Monoclinic In2GaAsPSb from first principles

This crystal was built from In2GaP2Sb (P3m1; itself made from InP by substitution) by making a 2 + 2 superlattice of P and As (11-20) planes (on the ordered crystal's own axes).

Method
PBEsol: plane-wave DFT (VASP), gave the structure
PET-OMat-S: machine-learned potential, relaxed for itself

Computing times, on virtual CPUs of a shared server
Method | k-points | One run
PBEsol (VASP) | 3×3×2 | 3.9 min on 8 CPUs
PET-OMat-S | n/a | under 1 s on 1 CPU
One run is the wall time to compute the 24-atom cell from scratch, at fixed geometry with those k-points, plus any analysis of its bands, orbitals and charges, which differs between methods.

The formation energy's elemental references include orthorhombic P.

Structure
data_In2GaAsPSb
_symmetry_space_group_name_H-M 'Pc'
_symmetry_Int_Tables_number 7
_cell_length_a 10.507
_cell_length_b 8.516
_cell_length_c 7.353
_cell_angle_alpha 90
_cell_angle_beta 90.11
_cell_angle_gamma 90
loop_
_atom_site_label
_atom_site_fract_x
_atom_site_fract_y
_atom_site_fract_z
As1 0.6034 0.1275 0.1661
P1 0.6057 0.6221 0.1668
As2 0.8986 0.1272 0.8336
P2 0.8952 0.378 0.3337
Ga1 0.6654 0.1316 0.8278
Ga2 0.669 0.3811 0.3383
In1 0.9778 0.1322 0.4948
In2 0.9768 0.3814 0.0056
In3 0.3547 0.1261 0.1659
In4 0.364 0.6237 0.1671
Sb1 0.2448 0.1282 0.5018
Sb2 0.2447 0.6219 0.4985

Properties
Property | PBEsol | PET-OMat-S
Formation energy (eV/atom) | −0.122 | −0.152
Volume per atom (Å³) | 27.41 | 28.75
Bulk modulus (GPa) | n/a | 47

It has no band gap in PBEsol.

Stability
At 0 K, PET-OMat-S finds no imaginary vibration at the zone centre.